Relaxed structures: Pt4CuGa

Films of Pt4CuGa were cut with (100) or (110) faces. Each has the bulk's composition, and bare surfaces. Indices refer to the conventional cell of the ordered crystal (C2/m). On the tetragonal axes of the simpler crystal in which Cu and Ga aren't told apart, (100) is of the type {001} and (110) is of the type {101}. The in-plane lattice was held at the bulk's, and all atoms relaxed.

Pt4CuGa (C2/m), relaxed in r2SCAN+SOC:
{"group": "C2/m", "cell": {"a": 11.407, "b": 2.803, "c": 5.558, "beta": 104.14}, "sites": [["Cu", "2a", 0, 0, 0], ["Ga", "2c", 0, 0, 0.5], ["Pt", "4i", 0.1568, 0.5, 0.8283], ["Pt", "4i", 0.1573, 0.5, 0.3287]]}

The (100) surface of Pt4CuGa (C2/m), 11.0 Å film, relaxed in r2SCAN+SOC:
12
Lattice="2.8027 0 0 0 5.5582 0 0 0 21.9656" pbc="T T F"
Pt 0 0.002 6.524
Pt 0 2.778 6.522
Cu 1.401 1.392 8.218
Ga 1.401 4.168 8.164
Pt 0 2.788 9.964
Pt 0 5.555 9.966
Pt 1.401 1.389 12.001
Pt 1.401 4.181 12
Cu 0 2.786 13.748
Ga 0 0.01 13.802
Pt 1.401 1.4 15.444
Pt 1.401 4.175 15.441

The (110) surface of Pt4CuGa (C2/m), 10.8 Å film, relaxed in r2SCAN:
24
Lattice="5.5648 0.0005 0 -1.3937 5.6964 0 0 0 22.9774" pbc="T T F"
Pt 0.008 4.486 6.685
Pt 2.781 4.506 6.678
Ga 2.781 0.822 7.193
Cu 0.015 0.772 7.431
Pt 4.167 2.705 8.221
Pt 1.407 2.707 8.257
Pt -0.005 5.021 9.287
Pt 2.766 5.05 9.279
Cu -0.001 1.404 10.068
Ga 2.777 1.402 10.063
Pt 1.389 3.369 11.089
Pt 4.172 3.354 11.088
Pt 1.394 0.1 11.89
Pt 4.176 0.085 11.888
Cu 0.001 2.049 12.909
Ga 2.788 2.052 12.914
Pt 1.406 4.101 13.698
Pt 4.176 4.129 13.69
Pt 4.158 0.747 14.721
Pt 1.398 0.749 14.756
Cu -0.015 2.682 15.547
Ga 2.784 2.632 15.784
Pt 1.39 4.645 16.3
Pt 4.163 4.664 16.293

The (110) surface of Pt4CuGa (C2/m), 10.8 Å film, relaxed in PBEsol:
24
Lattice="5.5368 0.0001 0 -1.3871 5.6713 0 0 0 22.9774" pbc="T T F"
Pt 0.004 4.456 6.702
Pt 2.768 4.47 6.697
Ga 2.765 0.818 7.211
Cu 0.012 0.764 7.465
Pt 4.147 2.706 8.25
Pt 1.393 2.711 8.281
Pt -0.005 4.998 9.295
Pt 2.755 5.015 9.29
Cu -0.002 1.394 10.08
Ga 2.764 1.393 10.07
Pt 4.152 3.347 11.085
Pt 1.379 3.365 11.087
Pt 1.385 0.091 11.892
Pt 4.157 0.073 11.891
Cu 0.002 2.044 12.897
Ga 2.773 2.045 12.907
Pt 1.395 4.095 13.687
Pt 4.154 4.111 13.683
Pt 1.39 0.732 14.728
Pt 4.144 0.727 14.697
Cu -0.012 2.674 15.513
Ga 2.772 2.62 15.766
Pt 1.382 4.64 16.281
Pt 4.146 4.654 16.276

The (110) surface of Pt4CuGa (C2/m), 10.8 Å film, relaxed in r2SCAN+SOC:
24
Lattice="5.5582 -0.0003 0 -1.3928 5.7057 0 0 0 22.9774" pbc="T T F"
Pt 0.005 4.502 6.69
Pt 2.775 4.518 6.683
Ga 2.777 0.838 7.178
Cu 0.011 0.779 7.441
Pt 4.16 2.724 8.219
Pt 1.403 2.723 8.251
Pt -0.005 5.025 9.292
Pt 2.764 5.046 9.288
Cu -0.002 1.405 10.065
Ga 2.774 1.4 10.057
Pt 1.385 3.375 11.083
Pt 4.166 3.358 11.083
Pt 1.392 0.1 11.895
Pt 4.173 0.084 11.894
Cu 0.002 2.054 12.913
Ga 2.784 2.059 12.92
Pt 1.401 4.118 13.69
Pt 4.17 4.139 13.685
Pt 4.155 0.735 14.727
Pt 1.398 0.735 14.758
Cu -0.012 2.68 15.536
Ga 2.781 2.621 15.8
Pt 1.39 4.646 16.295
Pt 4.16 4.663 16.287
